Relaxed structures: C9H6FNO3S

In C9H6FNO3S, every S atom was replaced by Se or Te. Each began in the structure of C9H6FNO3S, and the atoms and the lattice relaxed within its symmetry.

C9H6FNO3S (P-1), relaxed in HSE06+D3 (VASP) (doubtful: two programs disagree under rVV10):
{"group": "P-1", "cell": {"a": 5.552, "b": 7.799, "c": 11.412, "alpha": 70.19, "beta": 76.71, "gamma": 85.41}, "sites": [["C", "2i", 0.2348, 0.8148, 0.1175], ["C", "2i", 0.2693, 0.2526, 0.3598], ["C", "2i", 0.3011, 0.3362, 0.9375], ["C", "2i", 0.3271, 0.2636, 0.1629], ["C", "2i", 0.3336, 0.8129, 0.9949], ["C", "2i", 0.3669, 0.7413, 0.2127], ["C", "2i", 0.401, 0.3346, 0.8151], ["C", "2i", 0.4327, 0.2617, 0.0337], ["C", "2i", 0.4498, 0.2263, 0.266], ["F", "2i", 0.4575, 0.8139, 0.4878], ["H", "2i", 0.0536, 0.8733, 0.1393], ["H", "2i", 0.122, 0.3981, 0.9578], ["H", "2i", 0.2288, 0.8702, 0.9213], ["H", "2i", 0.2876, 0.7415, 0.3086], ["H", "2i", 0.2983, 0.3953, 0.741], ["H", "2i", 0.359, 0.8077, 0.7325], ["N", "2i", 0.0938, 0.3061, 0.1972], ["O", "2i", 0.0555, 0.3007, 0.3219], ["O", "2i", 0.1222, 0.0988, 0.6048], ["O", "2i", 0.2439, 0.42, 0.5238], ["S", "2i", 0.2675, 0.2446, 0.5142]]}

C9H6FNO3S (P-1), relaxed in rVV10 (our DFT code) (doubtful: two programs disagree under rVV10):
{"group": "P-1", "cell": {"a": 5.515, "b": 7.54, "c": 11.426, "alpha": 71.34, "beta": 76.96, "gamma": 85.77}, "sites": [["C", "2i", 0.2276, 0.8175, 0.1196], ["C", "2i", 0.2647, 0.2527, 0.3599], ["C", "2i", 0.2998, 0.3354, 0.9364], ["C", "2i", 0.3259, 0.2642, 0.1617], ["C", "2i", 0.3273, 0.8135, 0.9968], ["C", "2i", 0.3628, 0.7454, 0.2146], ["C", "2i", 0.4008, 0.3318, 0.8139], ["C", "2i", 0.4341, 0.2615, 0.0325], ["C", "2i", 0.4474, 0.2236, 0.2659], ["F", "2i", 0.4501, 0.8175, 0.4867], ["H", "2i", 0.0431, 0.8763, 0.1419], ["H", "2i", 0.1175, 0.3981, 0.957], ["H", "2i", 0.22, 0.8693, 0.9235], ["H", "2i", 0.2831, 0.7479, 0.3103], ["H", "2i", 0.2959, 0.3921, 0.7402], ["H", "2i", 0.36, 0.8143, 0.7318], ["N", "2i", 0.0885, 0.3113, 0.1939], ["O", "2i", 0.0473, 0.306, 0.3221], ["O", "2i", 0.1133, 0.0932, 0.6072], ["O", "2i", 0.2415, 0.4309, 0.5272], ["S", "2i", 0.2631, 0.2458, 0.5158]]}

C9H6FNO3S (P-1), relaxed in r2SCAN+D3(BJ) (our DFT code) (doubtful: two programs disagree under rVV10):
{"group": "P-1", "cell": {"a": 5.535, "b": 7.499, "c": 11.396, "alpha": 71.93, "beta": 76.91, "gamma": 86.09}, "sites": [["C", "2i", 0.2304, 0.8147, 0.1203], ["C", "2i", 0.2666, 0.2522, 0.3589], ["C", "2i", 0.2999, 0.3336, 0.938], ["C", "2i", 0.3274, 0.2636, 0.1617], ["C", "2i", 0.3294, 0.8119, 0.9976], ["C", "2i", 0.3649, 0.7436, 0.214], ["C", "2i", 0.4003, 0.3312, 0.8156], ["C", "2i", 0.4339, 0.2612, 0.0326], ["C", "2i", 0.4482, 0.2234, 0.2651], ["F", "2i", 0.4584, 0.8157, 0.4889], ["H", "2i", 0.0476, 0.8723, 0.1432], ["H", "2i", 0.1188, 0.3942, 0.9596], ["H", "2i", 0.223, 0.8671, 0.9252], ["H", "2i", 0.2855, 0.7448, 0.3096], ["H", "2i", 0.2958, 0.3906, 0.7428], ["H", "2i", 0.3612, 0.8135, 0.7327], ["N", "2i", 0.0932, 0.3098, 0.1949], ["O", "2i", 0.0532, 0.3043, 0.3211], ["O", "2i", 0.1152, 0.0958, 0.6029], ["O", "2i", 0.2429, 0.4293, 0.5255], ["S", "2i", 0.2643, 0.246, 0.5135]]}

C9H6FNO3S (P-1), relaxed in LDA (VASP):
{"group": "P-1", "cell": {"a": 5.414, "b": 7.205, "c": 11.194, "alpha": 108.38, "beta": 99.69, "gamma": 95.96}, "sites": [["C", "2i", 0.226, 0.0591, 0.8746], ["C", "2i", 0.264, 0.3842, 0.6394], ["C", "2i", 0.2847, 0.7301, 0.0629], ["C", "2i", 0.3221, 0.5749, 0.838], ["C", "2i", 0.3246, 0.1878, 0.9991], ["C", "2i", 0.3706, 0.0358, 0.7812], ["C", "2i", 0.385, 0.8571, 0.1873], ["C", "2i", 0.4285, 0.7076, 0.9686], ["C", "2i", 0.4523, 0.5048, 0.7368], ["F", "2i", 0.4502, 0.6934, 0.5128], ["H", "2i", 0.0323, 0.9759, 0.849], ["H", "2i", 0.0927, 0.6447, 0.0391], ["H", "2i", 0.2088, 0.2073, 0.0724], ["H", "2i", 0.2721, 0.8697, 0.2614], ["H", "2i", 0.2897, 0.935, 0.6827], ["H", "2i", 0.3444, 0.4651, 0.2609], ["N", "2i", 0.0772, 0.5006, 0.8002], ["O", "2i", 0.0391, 0.3777, 0.6743], ["O", "2i", 0.1117, 0.2908, 0.3908], ["O", "2i", 0.2451, 0.0298, 0.4751], ["S", "2i", 0.264, 0.232, 0.4846]]}

C9H6FNO3S (P-1), relaxed in r2SCAN+D3(BJ)-ATM (our DFT code):
{"group": "P-1", "cell": {"a": 5.573, "b": 7.536, "c": 11.424, "alpha": 71.81, "beta": 76.82, "gamma": 86.06}, "sites": [["C", "2i", 0.2355, 0.8127, 0.1193], ["C", "2i", 0.265, 0.2531, 0.3591], ["C", "2i", 0.2967, 0.3329, 0.9393], ["C", "2i", 0.3248, 0.2642, 0.1624], ["C", "2i", 0.3339, 0.81, 0.9968], ["C", "2i", 0.3695, 0.7425, 0.2127], ["C", "2i", 0.3965, 0.3308, 0.817], ["C", "2i", 0.4304, 0.2618, 0.0336], ["C", "2i", 0.4453, 0.2248, 0.2654], ["F", "2i", 0.4619, 0.8157, 0.489], ["H", "2i", 0.0534, 0.8693, 0.1424], ["H", "2i", 0.1162, 0.3923, 0.9611], ["H", "2i", 0.2278, 0.8644, 0.9248], ["H", "2i", 0.2905, 0.7435, 0.3082], ["H", "2i", 0.2924, 0.3893, 0.7446], ["H", "2i", 0.365, 0.8114, 0.7327], ["N", "2i", 0.0919, 0.3095, 0.196], ["O", "2i", 0.0526, 0.304, 0.3219], ["O", "2i", 0.114, 0.0969, 0.6028], ["O", "2i", 0.2426, 0.4287, 0.5256], ["S", "2i", 0.2629, 0.2464, 0.5135]]}

C9H6FNO3S (P-1), relaxed in PBEsol+D3 (SIESTA):
{"group": "P-1", "cell": {"a": 5.438, "b": 7.312, "c": 11.338, "alpha": 108.47, "beta": 101.46, "gamma": 93.08}, "sites": [["C", "2i", 0.2228, 0.0582, 0.8756], ["C", "2i", 0.2627, 0.3837, 0.636], ["C", "2i", 0.2955, 0.7243, 0.0636], ["C", "2i", 0.3223, 0.1871, 0.0012], ["C", "2i", 0.3275, 0.5713, 0.8366], ["C", "2i", 0.3626, 0.0378, 0.7802], ["C", "2i", 0.3967, 0.8521, 0.189], ["C", "2i", 0.4347, 0.7049, 0.9675], ["C", "2i", 0.4505, 0.5129, 0.731], ["F", "2i", 0.4483, 0.6976, 0.5149], ["H", "2i", 0.0316, 0.973, 0.8508], ["H", "2i", 0.1072, 0.6362, 0.0414], ["H", "2i", 0.2099, 0.2039, 0.0759], ["H", "2i", 0.2814, 0.937, 0.6806], ["H", "2i", 0.2873, 0.863, 0.2643], ["H", "2i", 0.351, 0.4465, 0.2727], ["N", "2i", 0.0874, 0.4832, 0.8031], ["O", "2i", 0.0474, 0.3623, 0.6761], ["O", "2i", 0.1073, 0.3048, 0.386], ["O", "2i", 0.2384, 0.0334, 0.4682], ["S", "2i", 0.2599, 0.2361, 0.4794]]}

C9H6FNO3Se (P-1), relaxed in rVV10 (our DFT code) (doubtful: two programs disagree under rVV10):
{"group": "P-1", "cell": {"a": 5.476, "b": 7.663, "c": 11.61, "alpha": 71.14, "beta": 78.53, "gamma": 86.67}, "sites": [["C", "2i", 0.228, 0.8241, 0.1051], ["C", "2i", 0.2569, 0.2582, 0.3545], ["C", "2i", 0.3068, 0.3375, 0.9389], ["C", "2i", 0.3271, 0.2695, 0.1612], ["C", "2i", 0.328, 0.8165, 0.9865], ["C", "2i", 0.3594, 0.7516, 0.2018], ["C", "2i", 0.4081, 0.3299, 0.8206], ["C", "2i", 0.437, 0.263, 0.0366], ["C", "2i", 0.4414, 0.2223, 0.2683], ["F", "2i", 0.4254, 0.8263, 0.4802], ["H", "2i", 0.0461, 0.886, 0.1229], ["H", "2i", 0.1276, 0.4034, 0.9547], ["H", "2i", 0.2237, 0.872, 0.9118], ["H", "2i", 0.2799, 0.7583, 0.294], ["H", "2i", 0.306, 0.3897, 0.7456], ["H", "2i", 0.3717, 0.8261, 0.7218], ["N", "2i", 0.0935, 0.3267, 0.1855], ["O", "2i", 0.0469, 0.3215, 0.3117], ["O", "2i", 0.0929, 0.0697, 0.6268], ["O", "2i", 0.234, 0.4442, 0.5442], ["Se", "2i", 0.2541, 0.2432, 0.5247]]}

C9H6FNO3Se (P-1), relaxed in r2SCAN+D3(BJ) (our DFT code) (doubtful: two programs disagree under rVV10):
{"group": "P-1", "cell": {"a": 5.573, "b": 7.515, "c": 11.572, "alpha": 71.41, "beta": 78.21, "gamma": 85.66}, "sites": [["C", "2i", 0.233, 0.8175, 0.108], ["C", "2i", 0.2568, 0.259, 0.3538], ["C", "2i", 0.3006, 0.3331, 0.9408], ["C", "2i", 0.3256, 0.268, 0.1614], ["C", "2i", 0.3316, 0.8117, 0.9889], ["C", "2i", 0.3662, 0.7483, 0.2027], ["C", "2i", 0.4006, 0.3277, 0.8222], ["C", "2i", 0.4333, 0.2625, 0.0364], ["C", "2i", 0.4404, 0.2258, 0.2668], ["F", "2i", 0.4435, 0.8254, 0.4826], ["H", "2i", 0.0512, 0.8756, 0.1274], ["H", "2i", 0.1207, 0.3944, 0.9589], ["H", "2i", 0.226, 0.8645, 0.9158], ["H", "2i", 0.2875, 0.753, 0.2953], ["H", "2i", 0.2972, 0.3856, 0.7486], ["H", "2i", 0.3736, 0.8173, 0.7249], ["N", "2i", 0.094, 0.3193, 0.188], ["O", "2i", 0.0492, 0.3155, 0.3118], ["O", "2i", 0.0937, 0.0804, 0.621], ["O", "2i", 0.2377, 0.4508, 0.5386], ["Se", "2i", 0.2525, 0.2488, 0.5207]]}

C9H6FNO3Se (P-1), relaxed in r2SCAN+D3(BJ)-ATM (our DFT code):
{"group": "P-1", "cell": {"a": 5.595, "b": 7.559, "c": 11.595, "alpha": 71.33, "beta": 78.16, "gamma": 85.77}, "sites": [["C", "2i", 0.2353, 0.8171, 0.107], ["C", "2i", 0.2569, 0.2593, 0.3538], ["C", "2i", 0.3008, 0.3331, 0.9414], ["C", "2i", 0.3252, 0.2684, 0.1617], ["C", "2i", 0.3337, 0.8113, 0.9882], ["C", "2i", 0.3675, 0.7482, 0.2016], ["C", "2i", 0.4005, 0.3276, 0.823], ["C", "2i", 0.4325, 0.2628, 0.037], ["C", "2i", 0.4394, 0.226, 0.267], ["F", "2i", 0.4447, 0.8252, 0.4828], ["H", "2i", 0.0544, 0.8752, 0.1262], ["H", "2i", 0.1217, 0.3942, 0.9593], ["H", "2i", 0.2289, 0.8642, 0.9151], ["H", "2i", 0.289, 0.7528, 0.2941], ["H", "2i", 0.2978, 0.3851, 0.7495], ["H", "2i", 0.3756, 0.8174, 0.7246], ["N", "2i", 0.095, 0.3202, 0.1883], ["O", "2i", 0.0504, 0.316, 0.3119], ["O", "2i", 0.094, 0.0805, 0.6208], ["O", "2i", 0.2377, 0.449, 0.5387], ["Se", "2i", 0.2525, 0.2484, 0.5207]]}

C9H6FNO3Se (P-1), relaxed in PBEsol+D3 (SIESTA):
{"group": "P-1", "cell": {"a": 5.31, "b": 7.554, "c": 11.58, "alpha": 71.09, "beta": 79.51, "gamma": 89.34}, "sites": [["C", "2i", 0.22, 0.8338, 0.1039], ["C", "2i", 0.2612, 0.2609, 0.3544], ["C", "2i", 0.3143, 0.343, 0.9359], ["C", "2i", 0.3175, 0.8208, 0.9851], ["C", "2i", 0.3383, 0.2751, 0.1598], ["C", "2i", 0.3545, 0.7594, 0.2028], ["C", "2i", 0.4133, 0.33, 0.8174], ["C", "2i", 0.4469, 0.2656, 0.0356], ["C", "2i", 0.4489, 0.215, 0.2709], ["F", "2i", 0.4102, 0.8259, 0.4802], ["H", "2i", 0.0345, 0.9012, 0.1204], ["H", "2i", 0.1327, 0.4165, 0.9498], ["H", "2i", 0.2096, 0.8776, 0.9074], ["H", "2i", 0.2762, 0.7712, 0.2965], ["H", "2i", 0.3076, 0.3922, 0.7394], ["H", "2i", 0.3645, 0.8489, 0.7128], ["N", "2i", 0.1067, 0.3471, 0.1809], ["O", "2i", 0.059, 0.3398, 0.3055], ["O", "2i", 0.0882, 0.0525, 0.6288], ["O", "2i", 0.2293, 0.4407, 0.5493], ["Se", "2i", 0.2539, 0.2378, 0.5263]]}

C9H6FNO3Te (P-1), relaxed in rVV10 (our DFT code) (doubtful: two programs disagree under rVV10):
{"group": "P-1", "cell": {"a": 6.291, "b": 6.634, "c": 11.434, "alpha": 77.88, "beta": 86.54, "gamma": 77.84}, "sites": [["C", "2i", 0.2002, 0.8156, 0.0853], ["C", "2i", 0.215, 0.2661, 0.3176], ["C", "2i", 0.3094, 0.7617, 0.1937], ["C", "2i", 0.3154, 0.8075, 0.9773], ["C", "2i", 0.3313, 0.2657, 0.1339], ["C", "2i", 0.3486, 0.3175, 0.9125], ["C", "2i", 0.4047, 0.2251, 0.2547], ["C", "2i", 0.4576, 0.2565, 0.0223], ["C", "2i", 0.4643, 0.3079, 0.8055], ["F", "2i", 0.4661, 0.2139, 0.5213], ["H", "2i", 0.024, 0.8648, 0.0846], ["H", "2i", 0.1737, 0.376, 0.9124], ["H", "2i", 0.2183, 0.7746, 0.2769], ["H", "2i", 0.2278, 0.8486, 0.8935], ["H", "2i", 0.3789, 0.3587, 0.721], ["H", "2i", 0.4313, 0.8245, 0.711], ["N", "2i", 0.1154, 0.3228, 0.1288], ["O", "2i", 0.0381, 0.3252, 0.2474], ["O", "2i", 0.0867, 0.0696, 0.6155], ["O", "2i", 0.1609, 0.5498, 0.5414], ["Te", "2i", 0.1533, 0.2801, 0.4997]]}

C9H6FNO3Te (P-1), relaxed in r2SCAN+D3(BJ) (our DFT code) (doubtful: two programs disagree under rVV10):
{"group": "P-1", "cell": {"a": 6.33, "b": 6.586, "c": 11.382, "alpha": 78.34, "beta": 86.52, "gamma": 77.71}, "sites": [["C", "2i", 0.2044, 0.8162, 0.0812], ["C", "2i", 0.2112, 0.2709, 0.3186], ["C", "2i", 0.3111, 0.7646, 0.1895], ["C", "2i", 0.3198, 0.8068, 0.974], ["C", "2i", 0.3293, 0.2674, 0.1358], ["C", "2i", 0.3493, 0.315, 0.9153], ["C", "2i", 0.4, 0.2285, 0.2567], ["C", "2i", 0.4558, 0.2563, 0.025], ["C", "2i", 0.4651, 0.3036, 0.809], ["F", "2i", 0.4524, 0.2185, 0.5195], ["H", "2i", 0.0303, 0.8645, 0.08], ["H", "2i", 0.1763, 0.3727, 0.9148], ["H", "2i", 0.22, 0.7782, 0.2723], ["H", "2i", 0.2346, 0.8468, 0.8901], ["H", "2i", 0.3817, 0.3514, 0.7246], ["H", "2i", 0.4387, 0.8202, 0.7086], ["N", "2i", 0.1166, 0.3243, 0.1307], ["O", "2i", 0.0394, 0.3285, 0.2471], ["O", "2i", 0.0848, 0.0774, 0.6124], ["O", "2i", 0.1553, 0.549, 0.5411], ["Te", "2i", 0.149, 0.2839, 0.4984]]}

C9H6FNO3Te (P-1), relaxed in LDA (VASP):
{"group": "P-1", "cell": {"a": 6.073, "b": 6.285, "c": 11.273, "alpha": 79.06, "beta": 88.01, "gamma": 80.08}, "sites": [["C", "2i", 0.1955, 0.8216, 0.0838], ["C", "2i", 0.2159, 0.2709, 0.3172], ["C", "2i", 0.309, 0.8102, 0.9756], ["C", "2i", 0.3101, 0.7688, 0.1924], ["C", "2i", 0.3359, 0.2703, 0.1348], ["C", "2i", 0.3469, 0.3191, 0.914], ["C", "2i", 0.4096, 0.2238, 0.257], ["C", "2i", 0.4605, 0.3053, 0.8067], ["C", "2i", 0.4611, 0.2571, 0.0239], ["F", "2i", 0.4556, 0.2057, 0.5279], ["H", "2i", 0.0139, 0.8734, 0.0828], ["H", "2i", 0.1674, 0.384, 0.915], ["H", "2i", 0.2161, 0.8503, 0.8903], ["H", "2i", 0.2188, 0.7859, 0.2769], ["H", "2i", 0.3699, 0.3578, 0.7208], ["H", "2i", 0.4222, 0.8346, 0.7058], ["N", "2i", 0.1174, 0.3364, 0.1279], ["O", "2i", 0.0394, 0.338, 0.2435], ["O", "2i", 0.066, 0.0585, 0.612], ["O", "2i", 0.1628, 0.5473, 0.547], ["Te", "2i", 0.1425, 0.2737, 0.4976]]}

C9H6FNO3Te (P-1), relaxed in r2SCAN+D3(BJ)-ATM (our DFT code):
{"group": "P-1", "cell": {"a": 6.363, "b": 6.616, "c": 11.414, "alpha": 78.45, "beta": 86.43, "gamma": 77.61}, "sites": [["C", "2i", 0.2068, 0.8158, 0.0799], ["C", "2i", 0.2102, 0.2711, 0.3189], ["C", "2i", 0.3126, 0.7644, 0.1879], ["C", "2i", 0.3221, 0.8066, 0.9729], ["C", "2i", 0.3282, 0.2672, 0.1366], ["C", "2i", 0.3488, 0.3146, 0.9167], ["C", "2i", 0.3982, 0.2289, 0.2571], ["C", "2i", 0.4545, 0.2562, 0.026], ["C", "2i", 0.4646, 0.3033, 0.8107], ["F", "2i", 0.4498, 0.2182, 0.5193], ["H", "2i", 0.0334, 0.8638, 0.0787], ["H", "2i", 0.1766, 0.3718, 0.9162], ["H", "2i", 0.2215, 0.7775, 0.2704], ["H", "2i", 0.2374, 0.8467, 0.8893], ["H", "2i", 0.3817, 0.3506, 0.7265], ["H", "2i", 0.4413, 0.8194, 0.7084], ["N", "2i", 0.1164, 0.3236, 0.1316], ["O", "2i", 0.0394, 0.3282, 0.2477], ["O", "2i", 0.083, 0.0796, 0.6119], ["O", "2i", 0.1546, 0.5481, 0.5412], ["Te", "2i", 0.1478, 0.2845, 0.4983]]}

C9H6FNO3Se (P-1), held on the lattice of C9H6FNO3S, relaxed in HSE06+D3 (VASP) (doubtful: two programs disagree under rVV10):
{"group": "P-1", "cell": {"a": 5.543, "b": 7.822, "c": 11.412, "alpha": 70.16, "beta": 76.62, "gamma": 85.59}, "sites": [["C", "2i", 0.2334, 0.8174, 0.1166], ["C", "2i", 0.2589, 0.2547, 0.3566], ["C", "2i", 0.3055, 0.3395, 0.9352], ["C", "2i", 0.3252, 0.2671, 0.1604], ["C", "2i", 0.3339, 0.8143, 0.9944], ["C", "2i", 0.3624, 0.7421, 0.2128], ["C", "2i", 0.4073, 0.3369, 0.8133], ["C", "2i", 0.4339, 0.2633, 0.0322], ["C", "2i", 0.4414, 0.2219, 0.2664], ["F", "2i", 0.4341, 0.8213, 0.4841], ["H", "2i", 0.0537, 0.8783, 0.1374], ["H", "2i", 0.1277, 0.4034, 0.9543], ["H", "2i", 0.232, 0.8729, 0.9197], ["H", "2i", 0.2827, 0.7439, 0.3082], ["H", "2i", 0.3075, 0.3988, 0.7383], ["H", "2i", 0.3719, 0.8225, 0.7275], ["N", "2i", 0.095, 0.3198, 0.1905], ["O", "2i", 0.0513, 0.3136, 0.3157], ["O", "2i", 0.1044, 0.0731, 0.6307], ["O", "2i", 0.2331, 0.4357, 0.5418], ["Se", "2i", 0.2576, 0.2416, 0.5248]]}

C9H6FNO3Se (P-1), held on the lattice of C9H6FNO3S, relaxed in rVV10 (our DFT code) (doubtful: two programs disagree under rVV10):
{"group": "P-1", "cell": {"a": 5.515, "b": 7.535, "c": 11.424, "alpha": 71.45, "beta": 76.98, "gamma": 85.76}, "sites": [["C", "2i", 0.2224, 0.8184, 0.1211], ["C", "2i", 0.2565, 0.2521, 0.3547], ["C", "2i", 0.3062, 0.3382, 0.9328], ["C", "2i", 0.324, 0.8149, 0.9984], ["C", "2i", 0.3268, 0.2656, 0.1576], ["C", "2i", 0.3553, 0.7439, 0.2168], ["C", "2i", 0.4094, 0.3354, 0.8105], ["C", "2i", 0.4381, 0.2621, 0.0294], ["C", "2i", 0.442, 0.2176, 0.2643], ["F", "2i", 0.4208, 0.8254, 0.485], ["H", "2i", 0.0386, 0.8785, 0.143], ["H", "2i", 0.1247, 0.4024, 0.9526], ["H", "2i", 0.219, 0.8719, 0.9243], ["H", "2i", 0.2751, 0.7467, 0.3123], ["H", "2i", 0.3071, 0.3978, 0.7361], ["H", "2i", 0.3699, 0.8296, 0.7289], ["N", "2i", 0.092, 0.3217, 0.1859], ["O", "2i", 0.0453, 0.3153, 0.3147], ["O", "2i", 0.1014, 0.069, 0.6332], ["O", "2i", 0.2341, 0.4506, 0.5409], ["Se", "2i", 0.2578, 0.2433, 0.5251]]}

C9H6FNO3Se (P-1), held on the lattice of C9H6FNO3S, relaxed in r2SCAN+D3(BJ) (our DFT code) (doubtful: two programs disagree under rVV10):
{"group": "P-1", "cell": {"a": 5.532, "b": 7.512, "c": 11.403, "alpha": 71.77, "beta": 76.95, "gamma": 86.29}, "sites": [["C", "2i", 0.2286, 0.8156, 0.1205], ["C", "2i", 0.2572, 0.2533, 0.3547], ["C", "2i", 0.3037, 0.3359, 0.9352], ["C", "2i", 0.3266, 0.2659, 0.1585], ["C", "2i", 0.3285, 0.8123, 0.9982], ["C", "2i", 0.3612, 0.7432, 0.2149], ["C", "2i", 0.4052, 0.3333, 0.8133], ["C", "2i", 0.4358, 0.2623, 0.0305], ["C", "2i", 0.4411, 0.2192, 0.2645], ["F", "2i", 0.4352, 0.8228, 0.4861], ["H", "2i", 0.0466, 0.8742, 0.1429], ["H", "2i", 0.1235, 0.3976, 0.9561], ["H", "2i", 0.2239, 0.868, 0.925], ["H", "2i", 0.2817, 0.7453, 0.3102], ["H", "2i", 0.3028, 0.3939, 0.7399], ["H", "2i", 0.3726, 0.8265, 0.729], ["N", "2i", 0.095, 0.3205, 0.1879], ["O", "2i", 0.0499, 0.3144, 0.3143], ["O", "2i", 0.0996, 0.0727, 0.6276], ["O", "2i", 0.235, 0.4469, 0.5403], ["Se", "2i", 0.2556, 0.2441, 0.5229]]}

C9H6FNO3Se (P-1), held on the lattice of C9H6FNO3S, relaxed in LDA (VASP):
{"group": "P-1", "cell": {"a": 5.398, "b": 7.203, "c": 11.227, "alpha": 108.67, "beta": 99.9, "gamma": 95.2}, "sites": [["C", "2i", 0.2185, 0.056, 0.8719], ["C", "2i", 0.2553, 0.3919, 0.6452], ["C", "2i", 0.2953, 0.7312, 0.0674], ["C", "2i", 0.3179, 0.1835, 0.9964], ["C", "2i", 0.3264, 0.5791, 0.8431], ["C", "2i", 0.3608, 0.0351, 0.7778], ["C", "2i", 0.3966, 0.8567, 0.1917], ["C", "2i", 0.4368, 0.7116, 0.9726], ["C", "2i", 0.447, 0.517, 0.7372], ["F", "2i", 0.4229, 0.6858, 0.5134], ["H", "2i", 0.0261, 0.9718, 0.8463], ["H", "2i", 0.1052, 0.6445, 0.0443], ["H", "2i", 0.2041, 0.2021, 0.0705], ["H", "2i", 0.2804, 0.9344, 0.6794], ["H", "2i", 0.2864, 0.8672, 0.2664], ["H", "2i", 0.3558, 0.4441, 0.2683], ["N", "2i", 0.0849, 0.4959, 0.8118], ["O", "2i", 0.039, 0.3737, 0.6853], ["O", "2i", 0.0983, 0.2955, 0.3662], ["O", "2i", 0.2357, 0.9982, 0.4609], ["Se", "2i", 0.2563, 0.2285, 0.4763]]}

C9H6FNO3Se (P-1), held on the lattice of C9H6FNO3S, relaxed in r2SCAN+D3(BJ)-ATM (our DFT code):
{"group": "P-1", "cell": {"a": 5.562, "b": 7.545, "c": 11.423, "alpha": 71.76, "beta": 76.95, "gamma": 86.3}, "sites": [["C", "2i", 0.2311, 0.8148, 0.1188], ["C", "2i", 0.2567, 0.2536, 0.3555], ["C", "2i", 0.3033, 0.3355, 0.9366], ["C", "2i", 0.3256, 0.2659, 0.1597], ["C", "2i", 0.3311, 0.8117, 0.9967], ["C", "2i", 0.3627, 0.7429, 0.2132], ["C", "2i", 0.4047, 0.333, 0.8148], ["C", "2i", 0.4343, 0.2624, 0.0318], ["C", "2i", 0.4398, 0.2202, 0.2653], ["F", "2i", 0.4376, 0.8225, 0.4854], ["H", "2i", 0.05, 0.8731, 0.1409], ["H", "2i", 0.1238, 0.3966, 0.9573], ["H", "2i", 0.2274, 0.8671, 0.9235], ["H", "2i", 0.2832, 0.7449, 0.3083], ["H", "2i", 0.3031, 0.3931, 0.7415], ["H", "2i", 0.3745, 0.8244, 0.7284], ["N", "2i", 0.0949, 0.3194, 0.1892], ["O", "2i", 0.05, 0.3133, 0.3154], ["O", "2i", 0.0995, 0.0737, 0.628], ["O", "2i", 0.2349, 0.4462, 0.5409], ["Se", "2i", 0.255, 0.2444, 0.5235]]}
